Computed properties of MgGa2Se4 (I-42m)

This crystal was derived from MnGa2Se4 (I-42m) by replacing Mn by Mg.

PBE: plane-wave DFT (VASP), gave the structure
PET-OMat-S: machine-learned potential, relaxed for itself

Computing times, on virtual CPUs of a shared server
Method | k-points | One run
PBE (VASP) | 5×5×3 | 3.9 min on 2 CPUs
PET-OMat-S | n/a | under 1 s on 1 CPU
One run is the wall time to compute the 14-atom cell from scratch, at fixed geometry with those k-points, plus any analysis of its bands, orbitals and charges, which differs between methods.

data_MgGa2Se4
_symmetry_space_group_name_H-M 'I-42m'
_symmetry_Int_Tables_number 121
_cell_length_a 5.548
_cell_length_b 5.548
_cell_length_c 11.887
_cell_angle_alpha 90
_cell_angle_beta 90
_cell_angle_gamma 90
loop_
_atom_site_label
_atom_site_fract_x
_atom_site_fract_y
_atom_site_fract_z
Mg1 0 0 0.5
Ga1 0 0.5 0.25
Se1 0.2709 0.2709 0.3748

Mg has 4 Se at 2.59 Å; Ga has 4 Se at 2.46 Å.

At 0 K, PET-OMat-S finds no imaginary vibration in a supercell of 56 atoms.

Property | PBE | PET-OMat-S
Band gap (eV) | 1.09 | n/a
Formation energy (eV/atom) | −0.774 | −0.772
Volume per atom (Å³) | 26.14 | 26.11
Bulk modulus (GPa) | n/a | 35
Harmonic-mean electron mass (m_e) | 0.140 | n/a
Harmonic-mean hole mass (m_e) | 0.70 | n/a

In PBE the valence edge is mainly Se p; the conduction edge is mainly Ga s, Se p and Se s.

A sample of this composition has been made, with a cell that fits I-4 (Wang et al., 2022).